Relaxed structures: Mg2CdZnO4

Biaxial strain was applied to Mg2CdZnO4 in the (100) plane. Positive strain is tensile. Indices refer to the conventional cell of the ordered crystal (C2/m). On the tetragonal axes of the simpler crystal in which Zn and Cd aren't told apart, (100) is of the type {102}. The atoms and the rest of the lattice relaxed, so that the only stress is the imposed one.

Mg2CdZnO4 (C2/m), -2% biaxial strain in the (100) plane, relaxed in PBEsol:
{"group": "C2/m", "cell": {"a": 10.895, "b": 6.081, "c": 7.423, "beta": 90.42}, "sites": [["Cd", "2b", 0, 0.5, 0], ["Cd", "4i", 0.1659, 0.5, 0.327], ["Mg", "4e", 0.25, 0.25, 0], ["Mg", "8j", 0.0836, 0.2459, 0.6655], ["O", "2c", 0, 0, 0.5], ["O", "2d", 0, 0.5, 0.5], ["O", "4f", 0.25, 0.25, 0.5], ["O", "4i", 0.1614, 0, 0.8398], ["O", "4i", 0.172, 0.5, 0.827], ["O", "8j", 0.0826, 0.2278, 0.1666], ["Zn", "2a", 0, 0, 0], ["Zn", "4i", 0.1671, 0, 0.3344]]}

Mg2CdZnO4 (C2/m), -1% biaxial strain in the (100) plane, relaxed in PBEsol:
{"group": "C2/m", "cell": {"a": 10.808, "b": 6.143, "c": 7.499, "beta": 90.31}, "sites": [["Cd", "2b", 0, 0.5, 0], ["Cd", "4i", 0.1662, 0.5, 0.3274], ["Mg", "4e", 0.25, 0.25, 0], ["Mg", "8j", 0.0837, 0.246, 0.6655], ["O", "2c", 0, 0, 0.5], ["O", "2d", 0, 0.5, 0.5], ["O", "4f", 0.25, 0.25, 0.5], ["O", "4i", 0.1615, 0, 0.8404], ["O", "4i", 0.1719, 0.5, 0.8265], ["O", "8j", 0.0827, 0.2282, 0.1665], ["Zn", "2a", 0, 0, 0], ["Zn", "4i", 0.1668, 0, 0.3338]]}

Mg2CdZnO4 (C2/m), +1% biaxial strain in the (100) plane, relaxed in PBEsol:
{"group": "C2/m", "cell": {"a": 10.641, "b": 6.267, "c": 7.65, "beta": 90.03}, "sites": [["Cd", "2d", 0, 0.5, 0.5], ["Cd", "4i", 0.1667, 0.5, 0.1716], ["Mg", "4f", 0.25, 0.25, 0.5], ["Mg", "8j", 0.0837, 0.2466, 0.8347], ["O", "2a", 0, 0, 0], ["O", "2b", 0, 0.5, 0], ["O", "4e", 0.25, 0.25, 0], ["O", "4i", 0.1617, 0, 0.658], ["O", "4i", 0.1717, 0.5, 0.6749], ["O", "8j", 0.0827, 0.2293, 0.3334], ["Zn", "2c", 0, 0, 0.5], ["Zn", "4i", 0.1659, 0, 0.1674]]}

Mg2CdZnO4 (C2/m), +2% biaxial strain in the (100) plane, relaxed in PBEsol:
{"group": "C2/m", "cell": {"a": 10.562, "b": 6.329, "c": 7.726, "beta": 90.27}, "sites": [["Cd", "2d", 0, 0.5, 0.5], ["Cd", "4i", 0.1672, 0.5, 0.1712], ["Mg", "4f", 0.25, 0.25, 0.5], ["Mg", "8j", 0.0837, 0.2472, 0.8348], ["O", "2a", 0, 0, 0], ["O", "2b", 0, 0.5, 0], ["O", "4e", 0.25, 0.25, 0], ["O", "4i", 0.1619, 0, 0.6568], ["O", "4i", 0.1715, 0.5, 0.6758], ["O", "8j", 0.0826, 0.23, 0.3333], ["Zn", "2c", 0, 0, 0.5], ["Zn", "4i", 0.1654, 0, 0.168]]}

Mg2CdZnO4 (C2/m), +2% biaxial strain in the (100) plane, other dimensions held, relaxed in PBEsol:
{"group": "C2/m", "cell": {"a": 10.722, "b": 6.329, "c": 7.726, "beta": 90.16}, "sites": [["Cd", "2c", 0, 0, 0.5], ["Cd", "4i", 0.1668, 0, 0.8292], ["Mg", "4f", 0.25, 0.25, 0.5], ["Mg", "8j", 0.0838, 0.2535, 0.1651], ["O", "2a", 0, 0, 0], ["O", "2b", 0, 0.5, 0], ["O", "4e", 0.25, 0.25, 0], ["O", "4i", 0.1621, 0.5, 0.342], ["O", "4i", 0.1715, 0, 0.3253], ["O", "8j", 0.0827, 0.2704, 0.6665], ["Zn", "2d", 0, 0.5, 0.5], ["Zn", "4i", 0.1658, 0.5, 0.8312]]}
